Computed properties of La2Pd6SnGe (C2/m)

This crystal was modelled from BaPd3Ge (Imma) by replacing Ba by La, then replacing 50% of the Ge by Sn in an ordered pattern.

Structure relaxed by PBEsol in a DFT program. Relaxed separately: the hybrid HSE06, the machine-learned potential PET-MAD-S 1.6 and r2SCAN.

Computing times, on virtual CPUs of a shared AMD EPYC server
Method | k-points | One run
PBEsol | 6×6×6 | 84 s on 1 CPU
r2SCAN | 6×6×6 | 80 s on 1 CPU
HSE06 | 6×6×6 | 76 s on 8 CPUs
PET-MAD-S 1.6 | n/a | under 1 s on 1 CPU
One run is the wall time to compute the 10-atom cell from scratch, at fixed geometry with those k-points, plus any analysis of its bands, orbitals and charges, which differs between methods.

HSE06 tends to make a metal's bands too wide and its moments too large, so a GGA is often nearer to measurement. The density of states is a broadened average over interpolated bands, and can be 20% or more from the value at the Fermi level itself.

The crystal is monoclinic, C2/m (No. 12), with a = 11.730 Å, b = 5.486 Å, c = 8.536 Å, β = 132.8°. Its sites are Sn 2a (0, 0, 0); Ge 2c (0, 0, 1/2); Pd 4i (0.1664, 0, 0.418), 8j (0.2603, 0.253, 0.241); La 4i (0.4786, 0, 0.232).

Property | PBEsol | HSE06 | PET-MAD-S 1.6 | r2SCAN
Formation energy (eV/atom) | −0.691 | −0.884 | −0.739 | −0.744
Volume per atom (Å³) | 20.16 | 20.85 | 20.88 | 20.93
Bulk modulus (GPa) | 73 | n/a | 86 | 92
Density of states within 0.4 eV of E_F (states/eV per atom) | 0.51 | 0.36 | n/a | 0.48
Shear modulus (GPa) | 24 | n/a | 27 | 29
Debye temperature from elasticity (K) | 201 | n/a | 213 | 222

It has no band gap in PBEsol. It has none in HSE06 either.

At 0 K, PBEsol finds no imaginary vibration at the zone centre. Its PBEsol energy of mixing from LaPd3Ge and LaPd3Sn in the Imma structure is +7 meV/atom.